Relaxed structures: Au10InBi

Biaxial strain was applied to Au10InBi in the (100) plane. Positive strain is tensile. Indices refer to the conventional cell of the ordered crystal (C2). On the hexagonal axes of the simpler crystal in which In and Bi aren't told apart, (100) is of the type {0001}. The atoms and the rest of the lattice relaxed, so that the only stress is the imposed one.

Au10InBi (C2), -0.5% biaxial strain in the (100) plane, relaxed in PBEsol (GPAW):
{"group": "C2", "cell": {"a": 10.161, "b": 5.007, "c": 9.06, "beta": 107.69}, "sites": [["Au", "4c", 0.0039, 0.9911, 0.3417], ["Au", "4c", 0.0066, 0.4939, 0.8253], ["Au", "4c", 0.2449, 0.3551, 0.088], ["Au", "4c", 0.2454, 0.335, 0.7418], ["Au", "4c", 0.2478, 0.3341, 0.414], ["Bi", "2a", 0, 0.9877, 0], ["In", "2b", 0, 0.4938, 0.5]]}

Au10InBi (C2), -1% biaxial strain in the (100) plane, relaxed in PBEsol (GPAW):
{"group": "C2", "cell": {"a": 10.217, "b": 4.982, "c": 9.015, "beta": 107.49}, "sites": [["Au", "4c", 0.0042, 0.9911, 0.3418], ["Au", "4c", 0.0054, 0.4932, 0.8252], ["Au", "4c", 0.2447, 0.3361, 0.7427], ["Au", "4c", 0.2453, 0.3538, 0.0873], ["Au", "4c", 0.248, 0.3354, 0.4142], ["Bi", "2a", 0, 0.9872, 0], ["In", "2b", 0, 0.4937, 0.5]]}

Au10InBi (C2), -1.5% biaxial strain in the (100) plane, relaxed in PBEsol (GPAW):
{"group": "C2", "cell": {"a": 10.27, "b": 4.957, "c": 8.968, "beta": 107.26}, "sites": [["Au", "4c", 0.0043, 0.4929, 0.825], ["Au", "4c", 0.0046, 0.9912, 0.3419], ["Au", "4c", 0.2441, 0.3369, 0.7434], ["Au", "4c", 0.2458, 0.3523, 0.0868], ["Au", "4c", 0.2482, 0.3363, 0.4144], ["Bi", "2a", 0, 0.9871, 0], ["In", "2b", 0, 0.4937, 0.5]]}

Au10InBi (C2), -1.5% biaxial strain in the (100) plane, other dimensions held, relaxed in PBEsol (GPAW):
{"group": "C2", "cell": {"a": 10.093, "b": 4.957, "c": 8.97, "beta": 107.59}, "sites": [["Au", "4c", 0.0037, 0.991, 0.3414], ["Au", "4c", 0.0054, 0.4936, 0.8257], ["Au", "4c", 0.2452, 0.336, 0.7428], ["Au", "4c", 0.2456, 0.3535, 0.0875], ["Au", "4c", 0.2479, 0.3352, 0.4144], ["Bi", "2a", 0, 0.9879, 0], ["In", "2b", 0, 0.4936, 0.5]]}
